Relaxed structures: Ge2Si5C5

In Ge2Si5C5 at 1 GPa, every Si atom was replaced by Sn or Pb. Each began in the structure of Ge2Si5C5, and the atoms and the lattice relaxed at 1 GPa within its symmetry.

Ge2Si5C5 (P3m1), at 1 GPa, relaxed in r2SCAN (VASP):
{"group": "P3m1", "cell": {"a": 2.966, "c": 19.627}, "sites": [["C", "1a", 0, 0, 0.3923], ["C", "1a", 0, 0, 0.8759], ["C", "1b", "1/3", "2/3", 0.0044], ["C", "1c", "2/3", "1/3", 0.03], ["C", "1c", "2/3", "1/3", 0.7367], ["Ge", "1a", 0, 0, 0.2873], ["Ge", "1a", 0, 0, 0.7755], ["Si", "1b", "1/3", "2/3", 0.4218], ["Si", "1b", "1/3", "2/3", 0.547], ["Si", "1b", "1/3", "2/3", 0.9085], ["Si", "1c", "2/3", "1/3", 0.129], ["Si", "1c", "2/3", "1/3", 0.6416]]}

Ge2Si5C5 (P3m1), at 1 GPa, relaxed in PBEsol (GPAW):
{"group": "P3m1", "cell": {"a": 2.965, "c": 19.218}, "sites": [["C", "1a", 0, 0, 0.3841], ["C", "1a", 0, 0, 0.8797], ["C", "1b", "1/3", "2/3", 0.012], ["C", "1c", "2/3", "1/3", 0.037], ["C", "1c", "2/3", "1/3", 0.7362], ["Ge", "1a", 0, 0, 0.2755], ["Ge", "1a", 0, 0, 0.777], ["Si", "1b", "1/3", "2/3", 0.4143], ["Si", "1b", "1/3", "2/3", 0.5423], ["Si", "1b", "1/3", "2/3", 0.9135], ["Si", "1c", "2/3", "1/3", 0.139], ["Si", "1c", "2/3", "1/3", 0.6392]]}

Ge2Si5C5 (P3m1), at 1 GPa, relaxed in optB88-vdW (CP2K):
{"group": "P3m1", "cell": {"a": 3.003, "c": 19.668}, "sites": [["C", "1a", 0, 0, 0.3927], ["C", "1a", 0, 0, 0.8773], ["C", "1b", "1/3", "2/3", 0.0052], ["C", "1c", "2/3", "1/3", 0.031], ["C", "1c", "2/3", "1/3", 0.7368], ["Ge", "1a", 0, 0, 0.2839], ["Ge", "1a", 0, 0, 0.7755], ["Si", "1b", "1/3", "2/3", 0.4202], ["Si", "1b", "1/3", "2/3", 0.5466], ["Si", "1b", "1/3", "2/3", 0.9094], ["Si", "1c", "2/3", "1/3", 0.1302], ["Si", "1c", "2/3", "1/3", 0.6413]]}

Ge2Sn5C5 (P3m1), at 1 GPa, relaxed in r2SCAN (VASP):
{"group": "P3m1", "cell": {"a": 3.248, "c": 23.025}, "sites": [["C", "1a", 0, 0, 0.3568], ["C", "1a", 0, 0, 0.8779], ["C", "1b", "1/3", "2/3", 0.0109], ["C", "1c", "2/3", "1/3", 0.033], ["C", "1c", "2/3", "1/3", 0.7652], ["Ge", "1a", 0, 0, 0.2744], ["Ge", "1a", 0, 0, 0.7929], ["Sn", "1b", "1/3", "2/3", 0.398], ["Sn", "1b", "1/3", "2/3", 0.526], ["Sn", "1b", "1/3", "2/3", 0.9164], ["Sn", "1c", "2/3", "1/3", 0.1304], ["Sn", "1c", "2/3", "1/3", 0.6682]]}

Ge2Sn5C5 (P3m1), at 1 GPa, relaxed in PBEsol (GPAW):
{"group": "P3m1", "cell": {"a": 3.224, "c": 22.329}, "sites": [["C", "1a", 0, 0, 0.3506], ["C", "1a", 0, 0, 0.8801], ["C", "1b", "1/3", "2/3", 0.0175], ["C", "1c", "2/3", "1/3", 0.039], ["C", "1c", "2/3", "1/3", 0.7633], ["Ge", "1a", 0, 0, 0.2645], ["Ge", "1a", 0, 0, 0.7922], ["Sn", "1b", "1/3", "2/3", 0.3936], ["Sn", "1b", "1/3", "2/3", 0.5257], ["Sn", "1b", "1/3", "2/3", 0.9202], ["Sn", "1c", "2/3", "1/3", 0.1397], ["Sn", "1c", "2/3", "1/3", 0.6637]]}

Ge2Sn5C5 (P3m1), at 1 GPa, relaxed in optB88-vdW (CP2K):
{"group": "P3m1", "cell": {"a": 3.31, "c": 23.305}, "sites": [["C", "1a", 0, 0, 0.3561], ["C", "1a", 0, 0, 0.8798], ["C", "1b", "1/3", "2/3", 0.0102], ["C", "1c", "2/3", "1/3", 0.0323], ["C", "1c", "2/3", "1/3", 0.7671], ["Ge", "1a", 0, 0, 0.2736], ["Ge", "1a", 0, 0, 0.7946], ["Sn", "1b", "1/3", "2/3", 0.396], ["Sn", "1b", "1/3", "2/3", 0.5251], ["Sn", "1b", "1/3", "2/3", 0.9165], ["Sn", "1c", "2/3", "1/3", 0.129], ["Sn", "1c", "2/3", "1/3", 0.6697]]}

Ge2Pb5C5 (P3m1), at 1 GPa, relaxed in r2SCAN (VASP):
{"group": "P3m1", "cell": {"a": 3.316, "c": 23.95}, "sites": [["C", "1a", 0, 0, 0.3521], ["C", "1a", 0, 0, 0.8738], ["C", "1b", "1/3", "2/3", 0.0121], ["C", "1c", "2/3", "1/3", 0.0328], ["C", "1c", "2/3", "1/3", 0.7672], ["Ge", "1a", 0, 0, 0.2737], ["Ge", "1a", 0, 0, 0.7923], ["Pb", "1b", "1/3", "2/3", 0.3994], ["Pb", "1b", "1/3", "2/3", 0.5293], ["Pb", "1b", "1/3", "2/3", 0.9171], ["Pb", "1c", "2/3", "1/3", 0.1316], ["Pb", "1c", "2/3", "1/3", 0.6686]]}

Ge2Pb5C5 (P3m1), at 1 GPa, relaxed in PBEsol (GPAW):
{"group": "P3m1", "cell": {"a": 3.278, "c": 23.5}, "sites": [["C", "1a", 0, 0, 0.3493], ["C", "1a", 0, 0, 0.8744], ["C", "1b", "1/3", "2/3", 0.0158], ["C", "1c", "2/3", "1/3", 0.0359], ["C", "1c", "2/3", "1/3", 0.765], ["Ge", "1a", 0, 0, 0.268], ["Ge", "1a", 0, 0, 0.791], ["Pb", "1b", "1/3", "2/3", 0.3988], ["Pb", "1b", "1/3", "2/3", 0.5305], ["Pb", "1b", "1/3", "2/3", 0.9192], ["Pb", "1c", "2/3", "1/3", 0.1369], ["Pb", "1c", "2/3", "1/3", 0.6652]]}

Ge2Pb5C5 (P3m1), at 1 GPa, relaxed in optB88-vdW (CP2K):
{"group": "P3m1", "cell": {"a": 3.375, "c": 24.058}, "sites": [["C", "1a", 0, 0, 0.3514], ["C", "1a", 0, 0, 0.8764], ["C", "1b", "1/3", "2/3", 0.0115], ["C", "1c", "2/3", "1/3", 0.0322], ["C", "1c", "2/3", "1/3", 0.7691], ["Ge", "1a", 0, 0, 0.2726], ["Ge", "1a", 0, 0, 0.7941], ["Pb", "1b", "1/3", "2/3", 0.3971], ["Pb", "1b", "1/3", "2/3", 0.5287], ["Pb", "1b", "1/3", "2/3", 0.9168], ["Pb", "1c", "2/3", "1/3", 0.1305], ["Pb", "1c", "2/3", "1/3", 0.6696]]}
